Crystal record: Rh3Cu3Al2 (R-3m)

Rh3Cu3Al2 was built from Ag3Cu3Al2 (R-3m; itself made from Cu3Al by substitution) by replacing Ag by Ir, then replacing Ir by Rh.

The geometry is from PBE (Quantum ESPRESSO, 45 Ry cutoff) under symmetry constraints. Values from the machine-learned potential MACE-MPA-0 follow a separate relaxation.

Computing times, on virtual CPUs of a shared server
Method | k-points | One run
PBE (Quantum ESPRESSO) | 9×9×9 | 2.5 min on 8 CPUs
MACE-MPA-0 | n/a | under 1 s on 1 CPU
One run is the wall time to compute the 8-atom cell from scratch, at fixed geometry with those k-points, plus any analysis of its bands, orbitals and charges, which differs between methods.

A machine-learned potential finds that this structure, once disturbed, distorts and gains at least 98 meV per atom. The density of states is a broadened average over interpolated bands, and can be 20% or more from the value at the Fermi level itself.

Property | Method and value
Formation energy (eV/atom) | PBE gives −0.273, MACE-MPA-0 gives −0.301
Volume per atom (Å³) | PBE gives 13.60, MACE-MPA-0 gives 13.61
Density of states at E_F (states/eV per atom) | PBE gives 0.74

It has no band gap in PBE, and the states at the Fermi level are mainly Rh d.

At 0 K, MACE-MPA-0 finds it unstable against strain.

The crystal is trigonal, R-3m (No. 166, hexagonal axes), with a = 4.254 Å, c = 20.826 Å. Its sites are Al 6c (0, 0, 0.2564); Cu 3b (0, 0, 1/2), 6c (0, 0, 0.1266); Rh 3a (0, 0, 0), 6c (0, 0, 0.3818).